Computed properties of Ti3S3Se2Te (Cm)

Ti3S3Se2Te was modelled from Hf3S3Se2Te (Cm; itself made from HfSe2 by substitution) by replacing Hf by Ti.

Method
The geometry is from r2SCAN+D3(BJ) (our DFT code, 500 eV cutoff) under symmetry constraints. Single-point runs followed with optB88-vdW (Quantum ESPRESSO). Values from rVV10 (our DFT code) follow a separate relaxation.

Computing times, on virtual CPUs of a shared AMD EPYC server
Method | k-points | One run
r2SCAN+D3(BJ) (our DFT code) | 8×8×4 | 2.4 min on 1 CPU
rVV10 (our DFT code) | 8×8×4 | 82 s on 1 CPU
optB88-vdW (Quantum ESPRESSO) | 8×8×4 | not given
TM (VASP) | 8×8×4 | not given
r2SCAN+SOC (our DFT code) | 8×8×4 | 4.6 min on 2 CPUs
HSE06+D3(BJ) (VASP) | 5×5×2 | not given
One run is the wall time to compute the 9-atom cell from scratch, at fixed geometry with those k-points, plus any analysis of its bands, orbitals and charges, which differs between methods.

The formation energy's elemental references include the S8 molecule. The density of states is a broadened average over interpolated bands, and can be 20% or more from the value at the Fermi level itself.

Properties
Property | Method and value
Formation energy (eV/atom) | r2SCAN+D3(BJ) gives −1.367, rVV10 gives −1.194
Volume per atom (Å³) | r2SCAN+D3(BJ) gives 21.49, rVV10 gives 22.14
Bulk modulus (GPa) | rVV10 gives 36
Density of states within 0.4 eV of E_F (states/eV per atom) | r2SCAN+D3(BJ) gives 0.34, rVV10 gives 0.42, optB88-vdW gives 0.39
Shear modulus (GPa) | rVV10 gives 22

It has no band gap in r2SCAN+D3(BJ), and the states at the Fermi level are mainly Ti d.

Stability
At 0 K, r2SCAN+D3(BJ) finds no imaginary vibration at the zone centre.

Structure
The crystal is monoclinic, Cm (No. 8), with a = 13.714 Å, b = 3.454 Å, c = 8.602 Å, β = 108.3°. Its sites are S 2a (0.1846, 0, 0.142), 2a (0.5205, 0, 0.816), 2a (0.4778, 0, 0.185); Se 2a (0.8057, 0, 0.871), 2a (0.1420, 0, 0.530); Te 2a (0.8723, 0, 0.453); Ti 2a (0.0044, 0, 0.002), 2a (0.3363, 0, 0.682), 2a (0.6563, 0, 0.321).